Relaxed structures: IrPt3Cu2Al3

In IrPt3Cu2Al3, every Ir atom was replaced by Rh or Ag. Each began in the structure of IrPt3Cu2Al3, and the atoms and the lattice relaxed within its symmetry.

IrPt3Cu2Al3 (Pmm2), unstable to distortion according to a learned potential, relaxed in PBEsol (VASP):
{"group": "Pmm2", "cell": {"a": 4.153, "b": 4.255, "c": 8.181}, "sites": [["Al", "1b", 0, 0.5, 0.4943], ["Al", "1c", 0.5, 0, 0.4868], ["Al", "1c", 0.5, 0, 0.8433], ["Cu", "1a", 0, 0, 0.0011], ["Cu", "1a", 0, 0, 0.3379], ["Ir", "1a", 0, 0, 0.6529], ["Pt", "1b", 0, 0.5, 0.1767], ["Pt", "1b", 0, 0.5, 0.8386], ["Pt", "1c", 0.5, 0, 0.1685]]}

RhPt3Cu2Al3 (Pmm2), unstable to distortion according to a learned potential, relaxed in PBEsol (VASP):
{"group": "Pmm2", "cell": {"a": 4.118, "b": 4.22, "c": 8.236}, "sites": [["Al", "1b", 0, 0.5, 0.4968], ["Al", "1c", 0.5, 0, 0.4864], ["Al", "1c", 0.5, 0, 0.8422], ["Cu", "1a", 0, 0, 0.0002], ["Cu", "1a", 0, 0, 0.3393], ["Pt", "1b", 0, 0.5, 0.1768], ["Pt", "1b", 0, 0.5, 0.8386], ["Pt", "1c", 0.5, 0, 0.1687], ["Rh", "1a", 0, 0, 0.6511]]}

AgPt3Cu2Al3 (Pmm2), unstable to distortion according to a learned potential, relaxed in PBEsol (VASP):
{"group": "Pmm2", "cell": {"a": 4.086, "b": 4.089, "c": 8.818}, "sites": [["Ag", "1a", 0, 0, 0.6526], ["Al", "1b", 0, 0.5, 0.4768], ["Al", "1c", 0.5, 0, 0.4677], ["Al", "1c", 0.5, 0, 0.8597], ["Cu", "1a", 0, 0, 0.0081], ["Cu", "1a", 0, 0, 0.3376], ["Pt", "1b", 0, 0.5, 0.1762], ["Pt", "1b", 0, 0.5, 0.851], ["Pt", "1c", 0.5, 0, 0.1703]]}
